Relaxed structures: YSb

In YSb, a fraction x of the Sb atoms was replaced by As. Every composition used one cell of 6 atoms with 3 of these sites, and the atoms and the lattice relaxed.

YAs (I4/mmm), relaxed in PBE (VASP):
{"group": "I4/mmm", "cell": {"a": 4.12, "c": 5.825}, "sites": [["As", "2a", 0, 0, 0], ["Y", "2b", 0, 0, 0.5]]}
